Relaxed structures: SiO2

In SiO2 at 4 GPa, every Si atom was replaced by Ge, Nb or Sn. Each began in the structure of SiO2, and the atoms and the lattice relaxed at 4 GPa within its symmetry.

NbO2 (P42/mnm), at 4 GPa, relaxed in PBEsol (Quantum ESPRESSO):
{"group": "P4_2/mnm", "cell": {"a": 4.902, "c": 2.867}, "sites": [["Nb", "2a", 0, 0, 0], ["O", "4f", 0.2117, 0.7883, 0.5]]}
